Relaxed structures: Ga2B2N3As

In Ga2B2N3As, every Ga atom was replaced by Al or In. Each began in the structure of Ga2B2N3As, and the atoms and the lattice relaxed within its symmetry.

Ga2B2N3As (P3m1), unstable to distortion according to a learned potential, relaxed in rev-vdW-DF2 (VASP):
{"group": "P3m1", "cell": {"a": 2.644, "c": 16.855}, "sites": [["As", "1a", 0, 0, 0.2541], ["B", "1b", "1/3", "2/3", 0.6354], ["B", "1b", "1/3", "2/3", 0.8313], ["Ga", "1b", "1/3", "2/3", 0.0475], ["Ga", "1b", "1/3", "2/3", 0.4388], ["N", "1a", 0, 0, 0.6357], ["N", "1c", "2/3", "1/3", 0.3262], ["N", "1c", "2/3", "1/3", 0.831]]}

Al2B2N3As (P3m1), unstable to distortion according to a learned potential, relaxed in r2SCAN+rVV10 (VASP):
{"group": "P3m1", "cell": {"a": 2.729, "c": 16.22}, "sites": [["Al", "1b", "1/3", "2/3", 0.0593], ["Al", "1b", "1/3", "2/3", 0.4243], ["As", "1a", 0, 0, 0.2029], ["B", "1b", "1/3", "2/3", 0.6301], ["B", "1b", "1/3", "2/3", 0.83], ["N", "1a", 0, 0, 0.6292], ["N", "1c", "2/3", "1/3", 0.3952], ["N", "1c", "2/3", "1/3", 0.8291]]}

Al2B2N3As (P3m1), unstable to distortion according to a learned potential, relaxed in rev-vdW-DF2 (VASP):
{"group": "P3m1", "cell": {"a": 2.735, "c": 15.828}, "sites": [["Al", "1b", "1/3", "2/3", 0.0572], ["Al", "1b", "1/3", "2/3", 0.4291], ["As", "1a", 0, 0, 0.2076], ["B", "1b", "1/3", "2/3", 0.6282], ["B", "1b", "1/3", "2/3", 0.8279], ["N", "1a", 0, 0, 0.6273], ["N", "1c", "2/3", "1/3", 0.3954], ["N", "1c", "2/3", "1/3", 0.8274]]}

In2B2N3As (P3m1), unstable to distortion according to a learned potential, relaxed in rev-vdW-DF2 (VASP):
{"group": "P3m1", "cell": {"a": 2.729, "c": 19.01}, "sites": [["As", "1a", 0, 0, 0.236], ["B", "1b", "1/3", "2/3", 0.6578], ["B", "1b", "1/3", "2/3", 0.8327], ["In", "1b", "1/3", "2/3", 0.0319], ["In", "1b", "1/3", "2/3", 0.4596], ["N", "1a", 0, 0, 0.658], ["N", "1c", "2/3", "1/3", 0.2914], ["N", "1c", "2/3", "1/3", 0.8325]]}

Al2B2N3As (P3m1), held on the lattice of Ga2B2N3As, relaxed in r2SCAN+rVV10 (VASP):
{"group": "P3m1", "cell": {"a": 2.626, "c": 16.989}, "sites": [["Al", "1b", "1/3", "2/3", 0.0649], ["Al", "1b", "1/3", "2/3", 0.409], ["As", "1a", 0, 0, 0.2059], ["B", "1b", "1/3", "2/3", 0.6386], ["B", "1b", "1/3", "2/3", 0.838], ["N", "1a", 0, 0, 0.6385], ["N", "1c", "2/3", "1/3", 0.3673], ["N", "1c", "2/3", "1/3", 0.8377]]}

Al2B2N3As (P3m1), held on the lattice of Ga2B2N3As, relaxed in rev-vdW-DF2 (VASP):
{"group": "P3m1", "cell": {"a": 2.644, "c": 16.86}, "sites": [["Al", "1b", "1/3", "2/3", 0.0628], ["Al", "1b", "1/3", "2/3", 0.4088], ["As", "1a", 0, 0, 0.2086], ["B", "1b", "1/3", "2/3", 0.6387], ["B", "1b", "1/3", "2/3", 0.8389], ["N", "1a", 0, 0, 0.6387], ["N", "1c", "2/3", "1/3", 0.3648], ["N", "1c", "2/3", "1/3", 0.8386]]}
